Sr2CuGe2 (C2/m)

The starting structure is a calculated one from the Alexandria database (agm003390270).

We optimised the atoms and lattice with plane-wave r2SCAN in our DFT code, keeping the symmetry. We then ran the hybrid HSE06 (our DFT code) on the result. For comparison we relaxed it with PBEsol (our DFT code) and the machine-learned potential PET-OMat-S.

Computing times, on virtual CPUs of a shared AMD EPYC server
Method | k-points | One run
r2SCAN (our DFT code) | 7×7×3 | 86 s on 1 CPU
r2SCAN (GPAW) | 7×7×3 | not given
PBEsol (our DFT code) | 7×7×3 | 60 s on 1 CPU
r2SCAN (our DFT code, second run) | 7×7×3 | 65 s on 1 CPU
HSE06 (our DFT code) | 7×7×3 | 2.3 min on 8 CPUs
PET-OMat-S | n/a | under 1 s on 1 CPU
One run is the wall time to compute the 10-atom cell from scratch, at fixed geometry with those k-points, plus any analysis of its bands, orbitals and charges, which differs between methods.

HSE06 tends to make a metal's bands too wide and its moments too large, so a GGA is often nearer to measurement. The density of states is a broadened average over interpolated bands, and can be 20% or more from the value at the Fermi level itself.

The crystal is monoclinic (C2/m). Its primitive cell in POSCAR format:
Sr2CuGe2
1.0
5.7652 -2.1995 0.0105
5.7652 2.1995 0.0105
-4.9639 0 9.9863
Cu Ge Sr
2 4 4
Direct
0.439 0.439 0.183
0.561 0.561 0.817
0.0399 0.0399 0.9137
0.9601 0.9601 0.0863
0.3927 0.3927 0.3867
0.6073 0.6073 0.6133
0.1003 0.1003 0.3996
0.8997 0.8997 0.6004
0.2885 0.2885 0.8501
0.7115 0.7115 0.1499

Property | r2SCAN | HSE06 | PBEsol | PET-OMat-S
Formation energy (eV/atom) | −0.552 | n/a | −0.504 | −0.486
Volume per atom (Å³) | 25.35 | n/a | 24.53 | 25.86
Bulk modulus (GPa) | n/a | n/a | 47 | 43
Density of states at E_F (states/eV per atom) | 0.46 | 0.39 | 0.49 | n/a
Shear modulus (GPa) | n/a | n/a | 28 | 27
Debye temperature from elasticity (K) | n/a | n/a | 266 | 263
Highest phonon at Γ (cm⁻¹) | n/a | n/a | 231 | 224

It has no band gap in r2SCAN. It has none in HSE06 either.

At 0 K, PBEsol finds no imaginary vibration at the zone centre.